Relaxed structures: Sr

Films of Sr with (110) faces were cut to different thicknesses. Each has the bulk's composition, and bare surfaces. The in-plane lattice was held at the bulk's, and all atoms relaxed.

The (110) surface of Sr (Im-3m), 6.6 Å film, relaxed in PBEsol (VASP):
2
Lattice="4.0504 0 0 -1.3501 3.8188 0 0 0 16.3072" pbc="T T F"
Sr 1.35 1.909 6.593
Sr 0 0 9.714

The (110) surface of Sr (Im-3m), 9.9 Å film, relaxed in PBEsol (VASP):
3
Lattice="4.0504 0 0 -1.3501 3.8188 0 0 0 19.6144" pbc="T T F"
Sr 1.35 1.909 6.604
Sr 0 0 9.807
Sr 1.35 1.909 13.01

The (110) surface of Sr (Im-3m), 13.2 Å film, relaxed in PBEsol (VASP):
4
Lattice="4.0504 0 0 -1.3501 3.8188 0 0 0 22.9216" pbc="T T F"
Sr 1.35 1.909 6.609
Sr 0 0 9.816
Sr 1.35 1.909 13.105
Sr 0 0 16.312

The (110) surface of Sr (Im-3m), 16.5 Å film, relaxed in PBEsol (VASP):
5
Lattice="4.0504 0 0 -1.3501 3.8188 0 0 0 26.2288" pbc="T T F"
Sr 1.35 1.909 6.617
Sr 0 0 9.827
Sr 1.35 1.909 13.114
Sr 0 0 16.402
Sr 1.35 1.909 19.612
